Crystal record: Ga2Al2P3N (Fmm2)

This crystal was derived from GaAlP2 (P-4m2; itself made from GaP by substitution) by replacing 25% of the P by N in an ordered pattern.

How was it computed?
We optimised the atoms and lattice with plane-wave PBE in VASP, keeping the symmetry. We then ran the hybrid HSE06@PBE (GPAW) on the result. For comparison we relaxed it with the machine-learned potential PET-OMat-S.

Computing times, on virtual CPUs of a shared server
Method | k-points | One run
PBE (VASP) | 5×5×5 | not given
revTPSS (VASP) | 5×5×5 | not given
HSE06@PBE (GPAW) | 3×3×3 | 80 s on 2 CPUs
PET-OMat-S | n/a | under 1 s on 1 CPU
One run is the wall time to compute the 8-atom cell from scratch, at fixed geometry with those k-points, plus any analysis of its bands, orbitals and charges, which differs between methods.

The formation energy's elemental references include orthorhombic P.

Where are the atoms?
The crystal is orthorhombic (Fmm2). Its primitive cell in fractional coordinates:
a, b, c = 5.262, 5.262, 6.375 Å; α, β, γ = 114.33°, 114.33°, 90.09°
Al 0.2998 0.7998 0.5266
Al 0.7268 0.2268 0.5266
N 0.6203 0.1203 0.7406
P 0.121 0.621 0.7419
P 0.8764 0.8764 0.2528
P 0.3764 0.3764 0.2528
Ga 0.9604 0.0189 0.9793
Ga 0.5189 0.4604 0.9793

Al has 1 N at 1.94 and 3 P at 2.36 to 2.40 Å; Ga has 1 N at 2.06 and 3 P at 2.35 to 2.42 Å.

What does the calculation predict?
Property | PBE | HSE06@PBE | PET-OMat-S
Band gap (eV) | 1.11 | 1.88 | n/a
Formation energy (eV/atom) | −0.522 | n/a | −0.535
Volume per atom (Å³) | 17.92 | n/a | 17.92
Bulk modulus (GPa) | n/a | n/a | 93

In PBE the gap is direct in this ordered cell; the valence edge is mainly P p and N p.

What is known of its stability?
At 0 K, PBE finds no imaginary vibration at the zone centre. Its PBE energy of mixing from GaAlP2 and GaAlN2 in the P-4m2 structure is +102 meV/atom.